Relaxed structures: Co9Cu

In Co9Cu, every Cu atom was replaced by Rh, Pd or Ag. Each began in the structure of Co9Cu, and the atoms and the lattice relaxed within its symmetry.

Co9Ag (Amm2), held on the lattice of Co9Cu, spin-polarized, relaxed in PBE:
{"group": "Amm2", "cell": {"a": 4.045, "b": 12.505, "c": 4.33}, "sites": [["Ag", "2a", 0, 0, 0.3355], ["Co", "2b", 0.5, 0, 0.6957], ["Co", "4d", 0, 0.1063, 0.8356], ["Co", "4d", 0, 0.2046, 0.3312], ["Co", "4e", 0.5, 0.108, 0.1584], ["Co", "4e", 0.5, 0.1995, 0.6592]]}
